Hexagonal MnCu4In from first principles

The starting structure is Materials Project mp-1102046.

VASP relaxed the atoms and the lattice in PBE, with PBE PAW potentials (Mn_pv, Cu, In_d), a 520 eV cutoff, Gaussian smearing of 0.1 eV and 6×6×3 k-points along the computed cell's own vectors. The spins are collinear and spin–orbit coupling is left out, so no moment has an orbital part. An atom's moment is the part within a sphere round it, so the atoms' moments needn't add up to the cell's. In a test, such moments on V to Ni lay typically 0.2 to 0.4 μB from measured ordered moments. In a test, a search of spin orders like the one below ended with antiparallel spins for three in four known antiferromagnets, and with parallel ones for seven in eight ferromagnets.

Computing times, on virtual CPUs of a shared Intel Xeon server
Method | k-points | Work | Runs | Total CPU time
PBE (VASP) | 6×6×3 | 1 cell of 12 atoms, relaxed | 6 | 3.5 h
A total includes any relaxation, mostly from another method's geometry, and further runs for band edges, spin states, other properties or references, whose cells and meshes can differ.

The PBE formation energy is against the pure elements, each relaxed by the same method, and has no fitted corrections. In a test on known compounds, such values lay typically 0.05 eV per atom from measured enthalpies, and over 0.18 in one case of ten.

The crystal is hexagonal, P63mc (No. 186), with a = 4.969 Å, c = 7.980 Å. These and the sites are of the conventional cell, and the computed one has 12 atoms.

Element | Site | Position | Spin moment in PBE (μB)
Mn | 2b | 1/3, 2/3, 0.4357 | 3.95
Cu | 6c | 0.3391, 0.1695, 0.2497 | 0.05
Cu | 2a | 0, 0, 0.4994 | 0.06
In | 2b | 1/3, 2/3, 0.0619 | −0.03

Property | Method and value
Net spin moment of the 12-atom cell | PBE gives 8.71 μB
Formation energy | PBE gives 0.052 eV/atom
Volume | PBE gives 14.22 Å³ per atom

In PBE the state given has parallel spins, and no gap or one of under 0.1 eV. Its spins started with sizes of 4 μB on Mn. The crystal was first relaxed from a start with parallel spins, and two other patterns of signs were then tried at that geometry. The first state is the one given. The nearest other had antiparallel spins that cancel, and lay 42 meV per atom of Mn above it. An order that wasn't tried may lie lower. The relaxation kept the symmetry of the atoms and their starting spins. Any distortions of under 0.02 Å were then averaged out. The crystal started in the space group Cmc21 and ended in P63mc.

As the formation energy is positive, the crystal is unstable against its elements in this method.